MnPt2Ni2 (C2/m)

This crystal was modelled from WPt2Ni2 (C2/m) by replacing W by Mn.

How was it computed?
Structure relaxed by r2SCAN in a DFT program. Relaxed separately: PBEsol and the machine-learned potential SevenNet-0.

Computing times, on virtual CPUs of a shared AMD EPYC server
Method | k-points | One run
r2SCAN | 12×12×9 | 2 min on 2 CPUs
PBEsol | 12×12×9 | 2.5 min on 1 CPU
r2SCAN (second run) | 12×12×9 | 88 s on 2 CPUs
SevenNet-0 | n/a | under 1 s on 1 CPU
PBEsol+DMFT (w2dynamics) | 10×10×10 | not given
One run is the wall time to compute the 5-atom cell from scratch, at fixed geometry with those k-points, plus any analysis of its bands, orbitals and charges, which differs between methods. DMFT's k-points and times are for primitive cells, which can have fewer atoms, and one run covers its bands and all the iterations of its loop.

r2SCAN tends to overstate a metal's moments. The formation energy's elemental references include antiferromagnetic fcc Mn. The density of states is a broadened average over interpolated bands, and can be 20% or more from the value at the Fermi level itself. Bulk MnPt2Ni2 was computed with parallel spins. At its relaxed geometry under PBEsol, the lower of two antiparallel starts ends about 40 meV per magnetic atom lower, so the moment, gap and stability given are not the ground state's. That test may not hold for r2SCAN, which finds much larger moments.

What does the calculation predict?
Property | r2SCAN | PBEsol | SevenNet-0
Formation energy (eV/atom) | −0.290 | −0.144 | −0.193
Spin moment per atom (μB) | 1.24 | 0.98 | n/a
Volume per atom (Å³) | 13.31 | 12.80 | 13.22
Bulk modulus (GPa) | n/a | 209 | 146
Density of states at E_F (states/eV per atom) | 0.73 | 1.40 | n/a
Shear modulus (GPa) | n/a | 83 | 40

It has no band gap in r2SCAN, and the states at the Fermi level are mainly Ni d and Pt d. Dynamical mean-field theory (PBEsol+DMFT in w2dynamics; U = 6 eV and J = 0.76 eV on Mn d; U = 8.5 eV and J = 0.93 eV on Ni d) describes the paramagnet at 600 K. Such results depend on U and J. The paramagnet is a metal whose carriers scatter off the localised d electrons of Mn, so no mass enhancement is given. It has unscreened d moments of up to 3.8 μB.

What is known of its stability?
At 0 K, r2SCAN finds no imaginary vibration at the zone centre.

Where are the atoms?
The crystal is monoclinic (C2/m). Its primitive cell in POSCAR format:
MnPt2Ni2
1.0
4.2273 -1.8935 -0.0253
4.2273 1.8935 -0.0253
-4.2296 0 4.1829
Ni Mn Pt
2 1 2
Direct
0.3979 0.3979 0.2037
0.6021 0.6021 0.7963
0 0 0
0.203 0.203 0.6115
0.797 0.797 0.3885